Relaxed structures: Zr2ZnAl

Films of Zr2ZnAl with (010) faces were cut to different thicknesses. Each has the bulk's composition, and bare surfaces. Indices refer to the conventional cell of the ordered crystal (Amm2). The in-plane lattice was held at the bulk's, and all atoms relaxed.

Zr2ZnAl (Amm2), relaxed in PBEsol:
{"group": "Amm2", "cell": {"a": 4.151, "b": 3.339, "c": 10.86}, "sites": [["Al", "2b", 0.5, 0, 0.5984], ["Zn", "2a", 0, 0, 0.7349], ["Zr", "2a", 0, 0, 0.0005], ["Zr", "2b", 0.5, 0, 0.3288]]}

The (010) surface of Zr2ZnAl (Amm2), 5.0 Å film, relaxed in r2SCAN:
12
Lattice="10.9083 0 0 0 4.1697 0 0 0 16.3531" pbc="T T F"
Zn 2.563 0 6.692
Zr 5.499 0 6.67
Al 1.085 2.085 6.664
Zr 9.011 2.085 6.676
Zn 7.963 0 8.177
Zr 10.789 0 8.177
Zr 3.696 2.085 8.177
Al 6.552 2.085 8.177
Zn 2.563 0 9.661
Zr 5.499 0 9.684
Al 1.085 2.085 9.689
Zr 9.011 2.085 9.677

The (010) surface of Zr2ZnAl (Amm2), 5.0 Å film, relaxed in PBEsol:
12
Lattice="10.8603 0 0 0 4.1505 0 0 0 16.3531" pbc="T T F"
Zn 2.551 0 6.72
Zr 5.446 0 6.694
Al 1.084 2.075 6.679
Zr 8.994 2.075 6.698
Zn 7.92 0 8.177
Zr 10.721 0 8.177
Zr 3.702 2.075 8.177
Al 6.533 2.075 8.177
Zn 2.551 0 9.633
Zr 5.446 0 9.659
Al 1.084 2.075 9.674
Zr 8.994 2.075 9.655

The (010) surface of Zr2ZnAl (Amm2), 6.7 Å film, relaxed in r2SCAN:
16
Lattice="10.9083 0 0 0 4.1697 0 0 0 18.0297" pbc="T T F"
Al 1.085 2.085 6.586
Zn 2.595 0 6.653
Zr 5.555 0 6.682
Zr 8.943 2.085 6.682
Zr 10.845 0 8.137
Zn 7.975 0 8.154
Zr 3.647 2.085 8.184
Al 6.533 2.085 8.293
Al 1.079 2.085 9.736
Zr 9.101 2.085 9.845
Zn 2.521 0 9.875
Zr 5.391 0 9.893
Zr 0.101 0 11.348
Zr 3.489 2.085 11.348
Zn 8.049 0 11.377
Al 6.539 2.085 11.444

The (010) surface of Zr2ZnAl (Amm2), 6.7 Å film, relaxed in PBEsol:
16
Lattice="10.8603 0 0 0 4.1505 0 0 0 18.0297" pbc="T T F"
Al 1.076 2.075 6.584
Zn 2.588 0 6.671
Zr 5.532 0 6.743
Zr 8.9 2.075 6.74
Zr 10.774 0 8.124
Zn 7.935 0 8.219
Zr 3.657 2.075 8.181
Al 6.509 2.075 8.354
Al 1.079 2.075 9.676
Zn 2.505 0 9.81
Zr 9.088 2.075 9.848
Zr 5.344 0 9.906
Zr 0.102 0 11.287
Zr 3.469 2.075 11.29
Zn 8.018 0 11.358
Al 6.506 2.075 11.446

The (010) surface of Zr2ZnAl (Amm2), 8.4 Å film, relaxed in r2SCAN:
20
Lattice="10.9083 0 0 0 4.1697 0 0 0 19.7063" pbc="T T F"
Zr 5.528 0 6.594
Al 1.077 2.085 6.61
Zr 8.959 2.085 6.613
Zn 2.587 0 6.653
Zn 7.991 0 8.089
Zr 10.886 0 8.177
Zr 3.617 2.085 8.157
Al 6.53 2.085 8.204
Zn 2.575 0 9.853
Zr 5.468 0 9.853
Al 1.074 2.085 9.853
Zr 9.026 2.085 9.853
Zr 10.886 0 11.529
Zr 3.617 2.085 11.549
Al 6.53 2.085 11.503
Zn 7.991 0 11.618
Zn 2.587 0 13.054
Zr 5.528 0 13.112
Al 1.077 2.085 13.096
Zr 8.959 2.085 13.093

The (010) surface of Zr2ZnAl (Amm2), 8.4 Å film, relaxed in PBEsol:
20
Lattice="10.8603 0 0 0 4.1505 0 0 0 19.7063" pbc="T T F"
Zr 5.478 0 6.645
Zn 2.575 0 6.714
Al 1.076 2.075 6.654
Zr 8.95 2.075 6.679
Zn 7.945 0 8.14
Zr 10.811 0 8.196
Zr 3.629 2.075 8.179
Al 6.503 2.075 8.231
Zn 2.563 0 9.853
Zr 5.433 0 9.853
Al 1.073 2.075 9.853
Zr 8.992 2.075 9.853
Zr 10.811 0 11.51
Zr 3.629 2.075 11.527
Al 6.503 2.075 11.476
Zn 7.945 0 11.566
Zn 2.575 0 12.992
Zr 8.95 2.075 13.027
Zr 5.478 0 13.061
Al 1.076 2.075 13.053

The (010) surface of Zr2ZnAl (Amm2), 10.1 Å film, relaxed in r2SCAN:
24
Lattice="10.9083 0 0 0 4.1697 0 0 0 21.3828" pbc="T T F"
Zr 5.475 0 6.609
Zr 9.002 2.085 6.615
Zn 2.558 0 6.711
Al 1.083 2.085 6.668
Zn 7.972 0 8.067
Al 6.538 2.085 8.14
Zr 10.835 0 8.174
Zr 3.665 2.085 8.172
Zr 5.516 0 9.809
Zr 9.003 2.085 9.787
Zn 2.586 0 9.897
Al 1.08 2.085 9.855
Zn 8.04 0 11.486
Al 6.534 2.085 11.528
Zr 0.062 0 11.574
Zr 3.549 2.085 11.595
Zr 5.381 0 13.209
Al 1.084 2.085 13.242
Zr 9.119 2.085 13.211
Zn 2.518 0 13.316
Zn 8.012 0 14.671
Al 6.537 2.085 14.715
Zr 0.021 0 14.774
Zr 3.548 2.085 14.768

The (010) surface of Zr2ZnAl (Amm2), 10.1 Å film, relaxed in PBEsol:
24
Lattice="10.8603 0 0 0 4.1505 0 0 0 21.3828" pbc="T T F"
Zr 5.418 0 6.694
Al 1.091 2.075 6.732
Zr 8.99 2.075 6.692
Zn 2.543 0 6.813
Zn 7.929 0 8.136
Zr 10.749 0 8.196
Zr 3.686 2.075 8.226
Al 6.523 2.075 8.193
Zr 5.482 0 9.825
Al 1.073 2.075 9.85
Zr 8.972 2.075 9.806
Zn 2.57 0 9.902
Zn 8.001 0 11.481
Al 6.503 2.075 11.533
Zr 0.052 0 11.557
Zr 3.542 2.075 11.577
Zn 2.498 0 13.246
Zr 5.319 0 13.187
Al 1.092 2.075 13.19
Zr 9.117 2.075 13.156
Zn 7.973 0 14.569
Zr 10.848 0 14.689
Zr 3.56 2.075 14.691
Al 6.521 2.075 14.651
